Orthorhombic HfW2TiO8 from first principles

This crystal was derived from HfZr2TiO8 (Imm2; itself made from TiO2 by substitution) by replacing Zr by W.

How was it computed?
We optimised the atoms and lattice with plane-wave r2SCAN in our DFT code, keeping the symmetry. For comparison we relaxed it with PBEsol (our DFT code) and the machine-learned potential SevenNet-0.

Computing times, on virtual CPUs of a shared AMD EPYC server
Method | k-points | One run
r2SCAN (our DFT code) | 7×7×7 | 2.5 min on 1 CPU
r2SCAN (VASP) | 7×7×7 | not given
PBEsol (our DFT code) | 7×7×7 | 69 s on 1 CPU
LAK (VASP) | 7×7×7 | not given
TASK (VASP) | 7×7×7 | not given
HSE12 (our DFT code) | 4×4×4 | 58 s on 2 CPUs
HSE06 (VASP) | 4×4×4 | not given
SevenNet-0 | n/a | under 1 s on 1 CPU
One run is the wall time to compute the 12-atom cell from scratch, at fixed geometry with those k-points, plus any analysis of its bands, orbitals and charges, which differs between methods.

The density of states is a broadened average over interpolated bands, and can be 20% or more from the value at the Fermi level itself.

Where are the atoms?
data_HfW2TiO8
_symmetry_space_group_name_H-M 'Imm2'
_symmetry_Int_Tables_number 44
_cell_length_a 6.762
_cell_length_b 6.788
_cell_length_c 5.948
_cell_angle_alpha 90
_cell_angle_beta 90
_cell_angle_gamma 90
loop_
_atom_site_label
_atom_site_fract_x
_atom_site_fract_y
_atom_site_fract_z
O1 0.2916 0 0.7428
O2 0 0.1933 0.4967
O3 0.2838 0 0.2661
O4 0 0.2181 0.0167
Ti1 0 0 0.7482
W1 0.5 0 0.4869
W2 0 0 0.2294
Hf1 0 0.5 0.491

What does the calculation predict?
Property | r2SCAN | PBEsol | SevenNet-0
Formation energy (eV/atom) | −2.681 | −2.546 | n/a
Volume per atom (Å³) | 11.38 | 11.29 | 12.12
Bulk modulus (GPa) | n/a | 251 | n/a
Density of states within 0.4 eV of E_F (states/eV per atom) | 0.38 | 0.43 | n/a
Shear modulus (GPa) | n/a | 95 | n/a

It has no band gap in r2SCAN, and the states at the Fermi level are mainly W d.

What is known of its stability?
At 0 K, PBEsol finds no imaginary vibration at the zone centre, though SevenNet-0 finds it unstable, with imaginary vibration at the zone centre (down to 199i cm⁻¹).